Computed properties of Ba4SnP (P4/mmm)

Ba4SnP was modelled from Sr4SnP (P4/mmm) by replacing Sr by Ba.

The geometry is from r2SCAN (our DFT code, 500 eV cutoff) under symmetry constraints. Values from PBEsol (our DFT code) follow a separate relaxation.

Computing times, on virtual CPUs of a shared AMD EPYC server
Method | k-points | One run
r2SCAN (our DFT code) | 7×7×5 | 47 s on 1 CPU
PBEsol (our DFT code) | 7×7×5 | 26 s on 1 CPU
MS1 (VASP) | 7×7×5 | not given
MS2 (VASP) | 7×7×5 | not given
HSE06 (our DFT code) | 6×6×4 | 54 s on 4 CPUs
HSE12+SOC (our DFT code) | 6×6×4 | 2.6 min on 12 CPUs
One run is the wall time to compute the 6-atom cell from scratch, at fixed geometry with those k-points, plus any analysis of its bands, orbitals and charges, which differs between methods.

The formation energy's elemental references include orthorhombic P. The plasma energy is the unscreened one, from the bands' slopes on the Fermi surface, which was sampled on a fine grid of its own, and not on the k-mesh. It is not the plasmon's energy, which is shifted by transitions between bands. Among metals that have been measured, Drude fits to optical data mostly come within 10% of such values for simple and noble metals. They are up to about 40% lower for transition metals and their compounds, and lower still for strongly correlated ones. The mean over directions is a root mean square. The product ρλ of resistivity and mean free path follows from the Fermi surface alone, which was sampled on a fine grid of its own, and not on the k-mesh. It assumes one mean free path λ for all electrons, and gives neither ρ nor λ by itself. The smaller it is, the less resistivity a thin film's or wire's surfaces add. As a guide to real films it is rough: among metals that have been measured, fits to resistivity against thickness match it for some, and are larger for most, at times tenfold. The mean over directions is a harmonic one.

data_Ba4SnP
_symmetry_space_group_name_H-M 'P4/mmm'
_symmetry_Int_Tables_number 123
_cell_length_a 5.683
_cell_length_b 5.683
_cell_length_c 8.036
_cell_angle_alpha 90
_cell_angle_beta 90
_cell_angle_gamma 90
loop_
_atom_site_label
_atom_site_fract_x
_atom_site_fract_y
_atom_site_fract_z
P1 0.5 0.5 0.5
Ba1 0 0.5 0.2679
Sn1 0 0 0

At 0 K, r2SCAN finds no imaginary vibration in a supercell of 48 atoms, though local-orbital PBEsol in the program SIESTA finds a vibration that is very soft or unstable.

Method | Formation energy (eV/atom) | Volume per atom (Å³) | Drude plasma energy (mean over directions), in eV | Resistivity times mean free path, ρλ (mean over directions), in 10⁻¹⁶ Ω m²
r2SCAN | −0.863 | 43.25 | 1.82 | 45.9
PBEsol | −0.715 | 40.88 | 1.94 | 38.4

It has no band gap in r2SCAN, and the states at the Fermi level are mainly Ba d and Ba p. It has none in HSE06 or HSE12+SOC either.